LiScC (F-43m)

The starting structure is a calculated one from the Alexandria database (agm003090410).

Method
r2SCAN: meta-GGA DFT (VASP), gave the structure
HSE06: hybrid DFT (VASP), at the r2SCAN geometry

Computing times, on virtual CPUs of a shared Intel Xeon server
Method | k-points | One run
r2SCAN (VASP) | 10×10×10 | not given
SCAN (GPAW) | 10×10×10 | 51 s on 2 CPUs
mTASK (VASP) | 10×10×10 | not given
HSE06 (VASP) | 6×6×6 | not given
PBE0 (Quantum ESPRESSO) | 6×6×6 | not given
One run is the wall time to compute the 3-atom cell from scratch, at fixed geometry with those k-points, plus any analysis of its bands, orbitals and charges, which differs between methods.

The formation energy's elemental references include diamond-cubic C. A mobility here is the drift mobility that phonons alone allow, with no impurities, defects or alloy disorder; a Hall mobility can be 0.6 to 2 times that. It is from the Boltzmann equation at the r2SCAN geometry, with bands fitted to a separate HSE06 run and spin–orbit coupling added. The phonons and couplings are PBEsol's, as the program for them takes no meta-GGA. The phonons are adjusted to match the speeds of sound and zone-centre vibrations of r2SCAN (VASP), and PBEsol's permittivity is lowered by a rule tuned to measured ones. In tests with r2SCAN the mobility was 0.7 to 1.2 times the highest measured one for the purest crystals (Si, Ge, GaAs and InP). Across 33 crystals this ratio was typically 1.3, as it was with PBEsol, and between 0.8 and 5 in four cases out of five. A change of under about 10% can be numerical.

Structure
data_LiScC
_symmetry_space_group_name_H-M 'F-43m'
_symmetry_Int_Tables_number 216
_cell_length_a 5.318
_cell_length_b 5.318
_cell_length_c 5.318
_cell_angle_alpha 90
_cell_angle_beta 90
_cell_angle_gamma 90
loop_
_atom_site_label
_atom_site_fract_x
_atom_site_fract_y
_atom_site_fract_z
Li1 0 0 0
C1 0.25 0.25 0.25
Sc1 0 0 0.5

Properties
Property | Method and value
Band gap (eV) | r2SCAN gives 1.25, HSE06 gives 1.73
Formation energy (eV/atom) | r2SCAN gives −0.424
Volume per atom (Å³) | r2SCAN gives 12.53
Electron mobility at 300 K (mean over directions), in cm²/(V s) | r2SCAN gives 266

In r2SCAN the gap is direct; the valence edge is mainly C p; the conduction edge is mainly Sc d. PBE0 typically makes a semiconductor's gap 0.5 eV too wide. The hybrid PBE0 in the program Quantum ESPRESSO disagrees on the band gap, giving 2.37 eV. PBEsol in the program Quantum ESPRESSO disagrees on the formation energy, giving −0.294 eV/atom.

Stability
At 0 K, r2SCAN finds no imaginary vibration at the zone centre.